Monoclinic Na4AuI2Cl from first principles

This crystal was derived from Rb4AuBr2Cl (P2/m) by replacing Rb by Na, then replacing Br by I.

Method
Our DFT code relaxed the cell in r2SCAN, with our DFT code's soft PAW datasets, plane waves to 500 eV, Gaussian smearing of 0.02 eV. That geometry also served for the hybrid DD-r2SCANH (our DFT code). A copy was also relaxed with PBEsol (our DFT code).

Computing times, on virtual CPUs of a shared AMD EPYC server
Method | k-points | One run
r2SCAN (our DFT code) | 4×7×4 | 67 s on 1 CPU
PBEsol (our DFT code) | 4×7×4 | 50 s on 1 CPU
r2SCAN+D4 (our DFT code) | 4×7×4 | 30 s on 1 CPU
HSE06 (VASP) | 2×4×2 | not given
DD-r2SCANH (our DFT code) | 2×4×2 | 86 s on 1 CPU
One run is the wall time to compute the 8-atom cell from scratch, at fixed geometry with those k-points, plus any analysis of its bands, orbitals and charges, which differs between methods. One run of DD-r2SCANH (our DFT code) leaves out the run for its permittivity.

Spin-orbit coupling is left out of the properties listed below, though the crystal holds I. The formation energy's elemental references include the I2 molecule. DD-r2SCANH is a dielectric-dependent global hybrid on r2SCAN, whose share of exact exchange is 1/ε∞. By the cell's electronic permittivity in r2SCAN, 1/ε∞ is 28.2%.

Properties
Method | Band gap (eV) | Formation energy (eV/atom) | Volume per atom (Å³) | Mean static permittivity
r2SCAN | 2.75 | −1.321 | 28.96 | 7.6
PBEsol | 2.33 | −1.126 | 28.39 | n/a
DD-r2SCANH | 3.92 | n/a | n/a | n/a

In r2SCAN the gap is indirect; the valence edge is mainly Au s; the conduction edge is mainly Na s and Au p. Local-orbital optB88-vdW in the program CP2K has no result, as its relaxation didn't settle in 14 steps. rMS-RPBEl in the program VASP has no result, as its relaxation didn't settle in 14 steps.

Stability
At 0 K, r2SCAN finds no imaginary vibration at the zone centre, though PBEsol finds a vibration that is very soft or unstable.

Structure
data_Na4AuI2Cl
_symmetry_space_group_name_H-M 'P2/m'
_symmetry_Int_Tables_number 10
_cell_length_a 7.437
_cell_length_b 4.35
_cell_length_c 7.607
_cell_angle_alpha 90
_cell_angle_beta 109.7
_cell_angle_gamma 90
loop_
_atom_site_label
_atom_site_fract_x
_atom_site_fract_y
_atom_site_fract_z
Cl1 0 0.5 0.5
I1 0.5 0.5 0
I2 0.5 0 0.5
Na1 0.2243 0 0.7327
Na2 0.2284 0.5 0.2526
Au1 0 0 0